Relaxed structures: SrPdTe

One point defect at a time was put into SrPdTe: Sr vacancy (site 1 of 2); Pd-on-Te antisite (site 1 of 2); Te vacancy (site 2 of 2). The perfect cell has 36 atoms. Its lattice was held, and the atoms relaxed.

SrPdTe (P-6m2), relaxed in r2SCAN:
{"group": "P-6m2", "cell": {"a": 4.644, "c": 12.835}, "sites": [["Pd", "1d", "1/3", "2/3", 0.5], ["Pd", "2i", "2/3", "1/3", 0.1617], ["Sr", "1a", 0, 0, 0], ["Sr", "2g", 0, 0, 0.3339], ["Te", "1f", "2/3", "1/3", 0.5], ["Te", "2h", "1/3", "2/3", 0.1704]]}

SrPdTe (P-6m2), relaxed in PBEsol:
{"group": "P-6m2", "cell": {"a": 4.589, "c": 12.664}, "sites": [["Pd", "1d", "1/3", "2/3", 0.5], ["Pd", "2i", "2/3", "1/3", 0.1614], ["Sr", "1a", 0, 0, 0], ["Sr", "2g", 0, 0, 0.3337], ["Te", "1f", "2/3", "1/3", 0.5], ["Te", "2h", "1/3", "2/3", 0.1706]]}

A neutral Sr vacancy (site 1 of 2) in SrPdTe (P-6m2), 36-atom cell, relaxed in r2SCAN:
{"group": "P-6m2", "cell": {"a": 9.288, "c": 12.835}, "sites": [["Pd", "1d", "1/3", "2/3", 0.5], ["Pd", "2g", 0, 0, 0.1679], ["Pd", "3k", 0.3335, 0.1667, 0.5], ["Pd", "6n", 0.0045, 0.5023, 0.1643], ["Sr", "2i", "2/3", "1/3", 0.3295], ["Sr", "3j", 0.1652, 0.3304, 0], ["Sr", "6n", 0.1663, 0.3326, 0.3328], ["Te", "1b", 0, 0, 0.5], ["Te", "2h", "1/3", "2/3", 0.1703], ["Te", "3k", 0.5003, 0.0005, 0.5], ["Te", "6n", 0.3352, 0.1676, 0.169]]}

A neutral Sr vacancy (site 1 of 2) in SrPdTe (P-6m2), 36-atom cell, relaxed in PBEsol:
{"group": "P-6m2", "cell": {"a": 9.178, "c": 12.664}, "sites": [["Pd", "1d", "1/3", "2/3", 0.5], ["Pd", "2g", 0, 0, 0.168], ["Pd", "3k", 0.3335, 0.1668, 0.5], ["Pd", "6n", 0.0037, 0.5019, 0.1644], ["Sr", "2i", "2/3", "1/3", 0.33], ["Sr", "3j", 0.1653, 0.3306, 0], ["Sr", "6n", 0.1662, 0.3325, 0.3327], ["Te", "1b", 0, 0, 0.5], ["Te", "2h", "1/3", "2/3", 0.1704], ["Te", "3k", 0.5002, 0.0004, 0.5], ["Te", "6n", 0.3357, 0.1679, 0.1684]]}

A neutral Pd-on-Te antisite (site 1 of 2) in SrPdTe (P-6m2), 36-atom cell, relaxed in r2SCAN:
{"group": "P-6m2", "cell": {"a": 9.288, "c": 12.835}, "sites": [["Pd", "1b", 0, 0, 0.5], ["Pd", "1d", "1/3", "2/3", 0.5], ["Pd", "2g", 0, 0, 0.1652], ["Pd", "3k", 0.3324, 0.1662, 0.5], ["Pd", "6n", 0.0001, 0.5001, 0.1636], ["Sr", "1e", "2/3", "1/3", 0], ["Sr", "2i", "2/3", "1/3", 0.3342], ["Sr", "3j", 0.1685, 0.3369, 0], ["Sr", "6n", 0.1615, 0.3231, 0.3378], ["Te", "2h", "1/3", "2/3", 0.1743], ["Te", "3k", 0.0011, 0.5005, 0.5], ["Te", "6n", 0.3336, 0.1668, 0.1692]]}

A neutral Pd-on-Te antisite (site 1 of 2) in SrPdTe (P-6m2), 36-atom cell, relaxed in PBEsol:
{"group": "P-6m2", "cell": {"a": 9.178, "c": 12.664}, "sites": [["Pd", "1b", 0, 0, 0.5], ["Pd", "1d", "1/3", "2/3", 0.5], ["Pd", "2g", 0, 0, 0.1648], ["Pd", "3k", 0.334, 0.167, 0.5], ["Pd", "6n", 0.0003, 0.5002, 0.1642], ["Sr", "1e", "2/3", "1/3", 0], ["Sr", "2i", "2/3", "1/3", 0.3345], ["Sr", "3j", 0.1687, 0.3375, 0], ["Sr", "6n", 0.1611, 0.3221, 0.3381], ["Te", "2h", "1/3", "2/3", 0.1755], ["Te", "3k", 0.0014, 0.5007, 0.5], ["Te", "6n", 0.3337, 0.1668, 0.1689]]}

A neutral Te vacancy (site 2 of 2) in SrPdTe (P-6m2), 36-atom cell, relaxed in r2SCAN:
{"group": "P3", "cell": {"a": 9.288, "c": 12.835}, "sites": [["Pd", "1a", 0, 0, 0.4959], ["Pd", "1c", "2/3", "1/3", 0.1639], ["Pd", "1c", "2/3", "1/3", 0.8377], ["Pd", "3d", 0.0013, 0.5051, 0.4996], ["Pd", "3d", 0.0578, 0.1904, 0.1656], ["Pd", "3d", 0.1636, 0.8297, 0.8375], ["Sr", "1b", "1/3", "2/3", 0.3364], ["Sr", "1b", "1/3", "2/3", 0.6653], ["Sr", "1b", "1/3", "2/3", 0.9982], ["Sr", "3d", 0.333, 0.1859, 0.3322], ["Sr", "3d", 0.333, 0.1693, 0.6655], ["Sr", "3d", 0.334, 0.1857, 0.0005], ["Te", "1a", 0, 0, 0.8313], ["Te", "1c", "2/3", "1/3", 0.5003], ["Te", "3d", 0.0002, 0.4959, 0.8287], ["Te", "3d", 0.0072, 0.467, 0.1688], ["Te", "3d", 0.1613, 0.3329, 0.5001]]}

A neutral Te vacancy (site 2 of 2) in SrPdTe (P-6m2), 36-atom cell, relaxed in PBEsol:
{"group": "P3", "cell": {"a": 9.178, "c": 12.664}, "sites": [["Pd", "1a", 0, 0, 0.4957], ["Pd", "1c", "2/3", "1/3", 0.1642], ["Pd", "1c", "2/3", "1/3", 0.8378], ["Pd", "3d", 0.0011, 0.5045, 0.4991], ["Pd", "3d", 0.0604, 0.1925, 0.1657], ["Pd", "3d", 0.164, 0.8302, 0.8373], ["Sr", "1b", "1/3", "2/3", 0.3359], ["Sr", "1b", "1/3", "2/3", 0.6653], ["Sr", "1b", "1/3", "2/3", 0.9987], ["Sr", "3d", 0.3329, 0.1691, 0.6656], ["Sr", "3d", 0.3331, 0.1867, 0.3322], ["Sr", "3d", 0.3343, 0.1867, 0.0006], ["Te", "1a", 0, 0, 0.8315], ["Te", "1c", "2/3", "1/3", 0.5008], ["Te", "3d", 0.0002, 0.4961, 0.8284], ["Te", "3d", 0.0072, 0.4657, 0.1687], ["Te", "3d", 0.1614, 0.3329, 0.5005]]}
